Trigonal LuScGa2O6 from first principles

LuScGa2O6 was built from LuGaO3 (P63/mmc) by replacing 50% of the Lu by Sc in an ordered pattern.

How was it computed?
PBEsol: plane-wave DFT (VASP), gave the structure
HSE06: hybrid DFT (VASP), at the PBEsol geometry
MACE-MPA-0: machine-learned potential, relaxed for itself

Computing times, on virtual CPUs of a shared server
Method | k-points | One run
PBEsol (VASP) | 8×8×2 | not given
MS2 (GPAW) | 8×8×2 | 7.3 min on 4 CPUs
HSE06 (VASP) | 5×5×1 | not given
MACE-MPA-0 | n/a | under 1 s on 1 CPU
One run is the wall time to compute the 10-atom cell from scratch, at fixed geometry with those k-points, plus any analysis of its bands, orbitals and charges, which differs between methods.

A machine-learned potential finds that this structure, once disturbed, distorts and gains at least 14 meV per atom. The HSE06 k-mesh misses a band edge, which was reached by a step of 0.18 eV along the PBEsol bands. PBEsol (VASP): With the Lu_3 pseudopotential, Lu's bonds to O and F come out up to about 1% shorter than in all-electron runs with the same functional, and volumes up to 4% smaller.

Where are the atoms?
{"space_group": "P-3m1 (No. 164)", "abc_angstrom": [3.352, 3.352, 11.659], "angles": [90, 90, 120], "sites": [["O", "2d", 0.3333, 0.6667, 0.419], ["O", "2c", 0, 0, 0.2535], ["O", "2d", 0.3333, 0.6667, 0.0879], ["Ga", "2d", 0.3333, 0.6667, 0.2535], ["Sc", "1b", 0, 0, 0.5], ["Lu", "1a", 0, 0, 0]]}

What is known of its stability?
At 0 K, PBEsol finds no imaginary vibration at the zone centre, though MACE-MPA-0 finds it unstable, with imaginary vibration in a supercell of 40 atoms (down to 100i cm⁻¹).

What does the calculation predict?
Property | PBEsol | HSE06 | MACE-MPA-0
Band gap (eV) | 2.71 | 4.54 | n/a
Formation energy (eV/atom) | −2.846 | n/a | −2.888
Volume per atom (Å³) | 11.35 | n/a | 11.74
Bulk modulus (GPa) | 192 | n/a | 168
Harmonic-mean electron mass (m_e) | 0.348 | n/a | n/a

In PBEsol the gap is indirect; the valence edge is mainly O p; the conduction edge is mainly Ga s and O s.